Computed properties of BaSrCa2S8 (P422)

This crystal was derived from BaCaTe4 (P4/nbm) by replacing 50% of the Ba by Sr in an ordered pattern, then replacing Te by S.

We optimised the atoms and lattice with plane-wave HSE06 in VASP, keeping the symmetry. We then ran SCAN (GPAW) on the result. For comparison we relaxed it with r2SCAN (VASP) and the machine-learned potential SevenNet-l3i5.

Computing times, on virtual CPUs of a shared Intel Xeon server
Method | k-points | One run
HSE06 (VASP) | 3×3×3 | not given
r2SCAN (VASP) | 4×4×4 | not given
SCAN (GPAW) | 4×4×4 | 8 min on 4 CPUs
HLE17 (VASP) | 4×4×4 | not given
M08-SO (VASP) | 3×3×2 | not given
SevenNet-l3i5 | n/a | under 1 s on 1 CPU
One run is the wall time to compute the 12-atom cell from scratch, at fixed geometry with those k-points, plus any analysis of its bands, orbitals and charges, which differs between methods. Semilocal runs correct the energies, forces and stresses of HSE06 (VASP) for a coarse k-mesh, and a single run's time leaves them out.

The formation energy's elemental references include the S8 molecule. The HSE06 k-mesh is coarse, which can put its gap about 0.05 eV off.

Tetragonal, P422 (No. 89), with a = 6.055 Å, c = 7.618 Å
Ca 1b (0, 0, 1/2), 1d (1/2, 1/2, 1/2)
S 8p (0.116, 0.372, 0.269)
Sr 1a (0, 0, 0)
Ba 1c (1/2, 1/2, 0)

Ba has 8 S at 3.19 Å; Sr has 8 S at 3.12 Å; Ca has 8 S at 2.94 to 3.02 Å.

Property | Method and value
Band gap (eV) | HSE06 gives 2.33, r2SCAN gives 1.68, SCAN gives 1.69
Formation energy (eV/atom) | HSE06 gives −1.480, r2SCAN gives −1.601, SevenNet-l3i5 gives −1.358
Volume per atom (Å³) | HSE06 gives 23.28, r2SCAN gives 23.36, SevenNet-l3i5 gives 23.62
Bulk modulus (GPa) | SevenNet-l3i5 gives 42
Harmonic-mean hole mass (m_e) | HSE06 gives 0.49, r2SCAN gives 0.51, SCAN gives 0.51
Highest TO phonon at Γ (cm⁻¹) | SevenNet-l3i5 gives 430

In HSE06 the valence edge is mainly S p. M08-SO typically makes a semiconductor's gap 1.7 eV too wide. The hybrid M08-SO in the program VASP disagrees on the band gap, giving 4.11 eV.

At 0 K, PBEsol in the program VASP finds no imaginary vibration at the zone centre.